Monoclinic Ga4AlP2Sb3 from first principles

The starting structure is that of GaSb (F-43m), with 2/5 of the Sb replaced by P and 1/5 of the Ga replaced by Al in one ordered arrangement.

Our DFT code relaxed the cell in r2SCAN, with our DFT code's soft PAW datasets, plane waves to 500 eV, Gaussian smearing of 0.1 eV. A copy was also relaxed with the hybrid HSE06 (our DFT code) and PBEsol (our DFT code).

Computing times, on virtual CPUs of a shared AMD EPYC server
Method | k-points | One run
r2SCAN (our DFT code) | 8×8×8 | 2.9 min on 2 CPUs
PBEsol (our DFT code) | 8×8×8 | 3.3 min on 1 CPU
TPSS (VASP) | 8×8×8 | not given
MS-B86bl (VASP) | 8×8×8 | not given
HSE06 (our DFT code) | 8×8×8 | 98 s on 16 CPUs
HSE12s (our DFT code) | 8×8×8 | 1.9 min on 16 CPUs
One run is the wall time to compute the 10-atom cell from scratch, at fixed geometry with those k-points, plus any analysis of its bands, orbitals and charges, which differs between methods.

Spin-orbit coupling is left out of the properties listed below, though the crystal holds Sb. The formation energy's elemental references include orthorhombic P.

The crystal is monoclinic (Cm). Its primitive cell in POSCAR format:
Ga4AlP2Sb3
1.0
0 -4.1485 0
-6.8487 2.0743 0.012
-1.8524 2.0743 -8.8462
Al P Ga Sb
1 2 4 3
Direct
0.597 0.7729 0.4211
0.4032 0.4499 0.3565
0.1929 0.8426 0.5431
0.0075 0.0147 0.0003
0.8169 0.4125 0.2213
0.3796 0.1841 0.5751
0.2001 0.6187 0.7816
0.6085 0.0502 0.1669
0.9925 0.2515 0.7335
0.8019 0.653 0.9507

Al has 3 P at 2.40 to 2.44 and 1 Sb at 2.67 Å.

Property | r2SCAN | HSE06 | PBEsol
Band gap (eV) | 0.78 | 1.13 | 0.45
Formation energy (eV/atom) | −0.331 | −0.337 | −0.215
Volume per atom (Å³) | 25.14 | 25.21 | 24.90
Harmonic-mean electron mass (m_e) | 0.218 | 0.217 | n/a
Harmonic-mean hole mass (m_e) | 0.15 | 0.16 | n/a

In r2SCAN the gap is indirect. Local-orbital LDA in the program GPAW disagrees on the harmonic-mean electron mass, giving 0.045 m_e.

At 0 K, r2SCAN finds no imaginary vibration at the zone centre.